Cubic Sn3ZrO from first principles

This crystal was derived from Hf3ZrO (Pm-3m) by replacing Hf by Ti, then replacing Ti by Sn.

How was it computed?
The geometry is from r2SCAN (VASP, 520 eV cutoff) under symmetry constraints. Values from PBEsol (VASP), the machine-learned potential MACE-MPA-0 and r2SCAN+rVV10 (VASP) follow a separate relaxation.

Computing times, on virtual CPUs of a shared Intel Xeon server
Method | k-points | One run
r2SCAN (VASP) | 9×9×9 | 1.9 min on 1 CPU
PBEsol (VASP) | 9×9×9 | 62 s on 1 CPU
rMS-RPBEl (VASP) | 9×9×9 | 2 min on 1 CPU
r2SCAN+rVV10 (VASP) | 9×9×9 | 2 min on 1 CPU
MACE-MPA-0 | n/a | under 1 s on 1 CPU
One run is the wall time to compute the 5-atom cell from scratch, at fixed geometry with those k-points, plus any analysis of its bands, orbitals and charges, which differs between methods.

A machine-learned potential finds that this structure, once disturbed, distorts and gains at least 155 meV per atom. The density of states is a broadened average over interpolated bands, and can be 20% or more from the value at the Fermi level itself.

Where are the atoms?
Cubic, Pm-3m (No. 221), with a = 4.672 Å
O 1b (1/2, 1/2, 1/2)
Zr 1a (0, 0, 0)
Sn 3c (0, 1/2, 1/2)

What does the calculation predict?
Property | r2SCAN | PBEsol | MACE-MPA-0 | r2SCAN+rVV10
Formation energy (eV/atom) | −0.351 | −0.453 | −0.533 | −0.449
Volume per atom (Å³) | 20.40 | 20.01 | 20.71 | 20.05
Bulk modulus (GPa) | 94 | 95 | 139 | n/a
Density of states at E_F (states/eV per atom) | 0.42 | 0.48 | n/a | 0.41
Shear modulus (GPa) | 29 | 30 | 39 | n/a
Debye temperature from elasticity (K) | 240 | 245 | 279 | n/a
Highest phonon at Γ (cm⁻¹) | n/a | 224 | 245 | n/a

It has no band gap in r2SCAN, and the states at the Fermi level are mainly Zr d and Sn p. Local-orbital vdW-DF2 in the program SIESTA disagrees on the volume per atom, giving 23.90 Å³.

What is known of its stability?
At 0 K, PBEsol finds no imaginary vibration at the zone centre.